Relaxed structures: In2BiO5

In In2BiO5, every In atom was replaced by Al, Ga or Tl. Each began in the structure of In2BiO5, and the atoms and the lattice relaxed within its symmetry.

In2BiO5 (C2/c), relaxed in PBEsol (VASP):
{"group": "C2/c", "cell": {"a": 10.975, "b": 5.716, "c": 7.722, "beta": 110.68}, "sites": [["Bi", "4a", 0, 0, 0], ["In", "8f", 0.1325, 0.4935, 0.2179], ["O", "4e", 0, 0.2071, 0.75], ["O", "8f", 0.0771, 0.3461, 0.4422], ["O", "8f", 0.189, 0.1575, 0.1578]]}

Al2BiO5 (C2/c), unstable to distortion according to a learned potential, relaxed in PBEsol (VASP):
{"group": "C2/c", "cell": {"a": 9.641, "b": 5.395, "c": 7.265, "beta": 110.61}, "sites": [["Al", "8f", 0.128, 0.4921, 0.7087], ["Bi", "4a", 0, 0, 0], ["O", "4e", 0, 0.242, 0.25], ["O", "8f", 0.0814, 0.3752, 0.9373], ["O", "8f", 0.2071, 0.1845, 0.6862]]}

Ga2BiO5 (C2/c), relaxed in PBEsol (VASP):
{"group": "C2/c", "cell": {"a": 10.004, "b": 5.489, "c": 7.418, "beta": 110.36}, "sites": [["Bi", "4a", 0, 0, 0], ["Ga", "8f", 0.1302, 0.4916, 0.7092], ["O", "4e", 0, 0.2285, 0.25], ["O", "8f", 0.0806, 0.3653, 0.9379], ["O", "8f", 0.2019, 0.1746, 0.6761]]}

Tl2BiO5 (C2/c), relaxed in PBEsol (VASP):
{"group": "C2/c", "cell": {"a": 11.437, "b": 5.811, "c": 7.823, "beta": 110.47}, "sites": [["Bi", "4a", 0, 0, 0], ["O", "4e", 0, 0.1916, 0.75], ["O", "8f", 0.0763, 0.3335, 0.4462], ["O", "8f", 0.1815, 0.1518, 0.1473], ["Tl", "8f", 0.1365, 0.4977, 0.2261]]}

Al2BiO5 (C2/c), held on the lattice of In2BiO5, relaxed in r2SCAN (VASP):
{"group": "C2/c", "cell": {"a": 10.991, "b": 5.72, "c": 7.724, "beta": 110.68}, "sites": [["Al", "8f", 0.1339, 0.4953, 0.7], ["Bi", "4a", 0, 0, 0], ["O", "4e", 0, 0.254, 0.75], ["O", "8f", 0.0733, 0.3692, 0.4468], ["O", "8f", 0.2043, 0.1933, 0.1933]]}

Al2BiO5 (C2/c), held on the lattice of In2BiO5, relaxed in PBEsol (VASP):
{"group": "C2/c", "cell": {"a": 10.976, "b": 5.716, "c": 7.722, "beta": 110.68}, "sites": [["Al", "8f", 0.128, 0.4877, 0.2113], ["Bi", "4a", 0, 0, 0], ["O", "4e", 0, 0.249, 0.75], ["O", "8f", 0.0685, 0.3748, 0.4339], ["O", "8f", 0.2036, 0.1793, 0.1925]]}
